Relaxed structures: Ce2In

Films of Ce2In with (11-20) faces were cut to different thicknesses. Each has the bulk's composition, and bare surfaces. The in-plane lattice was held at the bulk's, and all atoms relaxed.

Ce2In (P63/mmc), spin-polarized, relaxed in PBEsol:
{"group": "P6_3/mmc", "cell": {"a": 5.373, "c": 6.557}, "sites": [["Ce", "2a", 0, 0, 0], ["Ce", "2c", "1/3", "2/3", 0.25], ["In", "2d", "1/3", "2/3", 0.75]]}

The (11-20) surface of Ce2In (P63/mmc), 5.4 Å film, spin-polarized, relaxed in PBEsol:
12
Lattice="6.5572 0 0 0 9.306 0 0 0 15.6857" pbc="T T F"
In 1.639 2.068 6.294
In 4.918 7.238 6.294
Ce 4.918 1.133 6.473
Ce 1.639 8.173 6.473
Ce 0 4.653 7.473
Ce 3.279 4.653 7.473
Ce 0 0 8.212
Ce 3.279 0 8.212
Ce 1.639 3.52 9.213
Ce 4.918 5.786 9.213
In 4.918 2.585 9.392
In 1.639 6.722 9.392

The (11-20) surface of Ce2In (P63/mmc), 8.1 Å film, spin-polarized, relaxed in PBEsol:
18
Lattice="6.5572 0 0 0 9.306 0 0 0 18.3715" pbc="T T F"
Ce 4.918 1.41 6.356
Ce 1.639 7.896 6.356
In 1.639 1.736 6.537
In 4.918 7.57 6.537
Ce 0 4.653 7.158
Ce 3.279 4.653 7.158
Ce 0 0 9.186
Ce 3.279 0 9.186
In 4.918 2.782 9.186
Ce 1.639 3.323 9.186
Ce 4.918 5.983 9.186
In 1.639 6.524 9.186
Ce 0 4.653 11.213
Ce 3.279 4.653 11.213
In 1.639 1.736 11.834
In 4.918 7.57 11.834
Ce 4.918 1.41 12.016
Ce 1.639 7.896 12.016

The (11-20) surface of Ce2In (P63/mmc), 10.7 Å film, spin-polarized, relaxed in PBEsol:
24
Lattice="6.5572 0 0 0 9.306 0 0 0 21.0572" pbc="T T F"
In 1.639 1.772 6.356
In 4.918 7.534 6.356
Ce 4.918 1.389 6.469
Ce 1.639 7.917 6.469
Ce 0 4.653 7.255
Ce 3.279 4.653 7.255
Ce 1.639 3.331 8.966
Ce 4.918 5.975 8.966
Ce 0 0 9.106
Ce 3.279 0 9.106
In 4.918 2.873 9.388
In 1.639 6.433 9.388
In 1.639 1.78 11.67
In 4.918 7.526 11.67
Ce 0 4.653 11.951
Ce 3.279 4.653 11.951
Ce 4.918 1.322 12.091
Ce 1.639 7.984 12.091
Ce 0 0 13.802
Ce 3.279 0 13.802
Ce 1.639 3.264 14.588
Ce 4.918 6.042 14.588
In 4.918 2.881 14.701
In 1.639 6.425 14.701
